Crystal record: MgFe3B2 (P6422)

The starting structure is that of MgNi3B2 (P6422), with Ni replaced by Fe.

VASP relaxed the atoms and the lattice in PBE, with PBE PAW potentials (B, Mg, Fe_pv), a 520 eV cutoff, Gaussian smearing of 0.1 eV and 6×6×3 k-points along the computed cell's own vectors. The spins are collinear and spin–orbit coupling is left out, so no moment has an orbital part. An atom's moment is the part within a sphere round it, so the atoms' moments needn't add up to the cell's. In a test, such moments on V to Ni lay typically 0.2 to 0.4 μB from measured ordered moments. In a test, a search of spin orders like the one below ended with antiparallel spins for three in four known antiferromagnets, and with parallel ones for seven in eight ferromagnets.

Computing times, on virtual CPUs of a shared server
Method | k-points | Work | Runs | Total CPU time
PBE (VASP) | 6×6×3 | 1 cell of 18 atoms, relaxed | 4 | 1.7 h
A total includes any relaxation, mostly from another method's geometry, and further runs for band edges, spin states, other properties or references, whose cells and meshes can differ.

The PBE formation energy is against the pure elements, each relaxed by the same method, and has no fitted corrections. In a test on known compounds, such values lay typically 0.05 eV per atom from measured enthalpies, and over 0.18 in one case of ten. It doesn't show whether the crystal is stable against other compounds.

The crystal is hexagonal (P6422). Its 18-atom cell in extended XYZ format, in Å:
18
Lattice="4.9253 0 0 -2.4626 4.2654 0 0 0 8.8643" pbc="T T T"
B 2.463 0.902 0
B 2.912 1.681 2.955
B -0.45 2.584 2.955
B 2.013 1.681 5.91
B 0.45 2.584 5.91
B 0 3.363 0
Mg 0 0 5.91
Mg 0 0 0
Mg 0 0 2.955
Fe 2.463 0 7.01
Fe 1.231 2.133 7.764
Fe 1.231 2.133 4.055
Fe -1.231 2.133 7.387
Fe -1.231 2.133 1.1
Fe 1.231 2.133 1.477
Fe 2.463 0 1.855
Fe -1.231 2.133 4.81
Fe 2.463 0 4.432

Spin moments in μB, in the same order of atoms:
PBE: −0.08 −0.08 −0.08 −0.08 −0.08 −0.08 −0.03 −0.03 −0.03 1.53 1.53 1.53 2.21 1.53 2.21 1.53 1.53 2.21

Net spin moment of the 18-atom cell: PBE gives 14.98 μB
Formation energy: PBE gives −0.237 eV/atom
Volume: PBE gives 10.35 Å³ per atom

In PBE the state given has parallel spins, and no gap or one of under 0.1 eV. Its spins started with sizes of 3 μB on Fe. The crystal was first relaxed from a start with parallel spins, and two other patterns of signs were then tried at that geometry. The first state is the one given. The nearest other had antiparallel spins that don't cancel, with a net moment of 4.99 μB for this cell, and lay 53 meV per atom of Fe above it. An order that wasn't tried may lie lower. The relaxation kept the symmetry of the atoms and their starting spins. Any distortions of under 0.02 Å were then averaged out.